LuScTi4Co6 (I4/mmm)

LuScTi4Co6 was modelled from ScTi2Co3 (P4/mmm) by replacing 50% of the Sc by Lu in an ordered pattern.

Method
We optimised the atoms and lattice with plane-wave r2SCAN in our DFT code, keeping the symmetry. We then ran BLYP+SOC (VASP) on the result. For comparison we relaxed it with PBEsol (our DFT code).

Computing times, on virtual CPUs of a shared AMD EPYC server
Method | k-points | One run
r2SCAN (our DFT code) | 7×7×7 | 3.2 min on 1 CPU
PBEsol (our DFT code) | 7×7×7 | 2.5 min on 1 CPU
BLYP+SOC (VASP) | 7×7×7 | not given
MS-PBEl (VASP) | 7×7×7 | not given
r2SCAN+rVV10 (our DFT code) | 7×7×7 | 56 s on 2 CPUs
PBEsol+DMFT (w2dynamics) | 8×8×8 | not given
One run is the wall time to compute the 12-atom cell from scratch, at fixed geometry with those k-points, plus any analysis of its bands, orbitals and charges, which differs between methods. DMFT's k-points and times are for primitive cells, which can have fewer atoms, and one run covers its bands and all the iterations of its loop.

r2SCAN tends to overstate a metal's moments. The spins were started parallel, and another order may lie lower.

Structure
data_LuScTi4Co6
_symmetry_space_group_name_H-M 'I4/mmm'
_symmetry_Int_Tables_number 139
_cell_length_a 4.304
_cell_length_b 4.304
_cell_length_c 18.611
_cell_angle_alpha 90
_cell_angle_beta 90
_cell_angle_gamma 90
loop_
_atom_site_label
_atom_site_fract_x
_atom_site_fract_y
_atom_site_fract_z
Lu1 0 0 0
Sc1 0 0 0.5
Ti1 0 0 0.1701
Ti2 0 0 0.331
Co1 0 0.5 0.25
Co2 0 0.5 0.0974

Stability
At 0 K, r2SCAN finds no imaginary vibration at the zone centre. Its r2SCAN energy of mixing from ScTi2Co3 and LuTi2Co3 in the P4/mmm structure is −62 meV/atom.

Properties
Property | r2SCAN | PBEsol | BLYP+SOC
Formation energy (eV/atom) | −0.389 | −0.384 | n/a
Spin moment per atom (μB) | 0.35 | 0.04 | 0.32
Volume per atom (Å³) | 14.36 | 13.62 | n/a
Bulk modulus (GPa) | n/a | 153 | n/a

It has no band gap in r2SCAN. The hybrid HSE06 in our DFT code has no result, as its electronic state failed the program's own checks. The hybrid HISS in our DFT code has no result, as its electronic state failed the program's own checks. Dynamical mean-field theory (PBEsol+DMFT in w2dynamics; U = 7.3 eV and J = 0.88 eV on Co d; U = 3.7 eV and J = 0.57 eV on Ti d; no 4f states) describes the paramagnet at 600 K. Such results depend on U and J. The paramagnet is a Fermi liquid. It has a mass enhancement of 1.6 and no large unscreened d moment.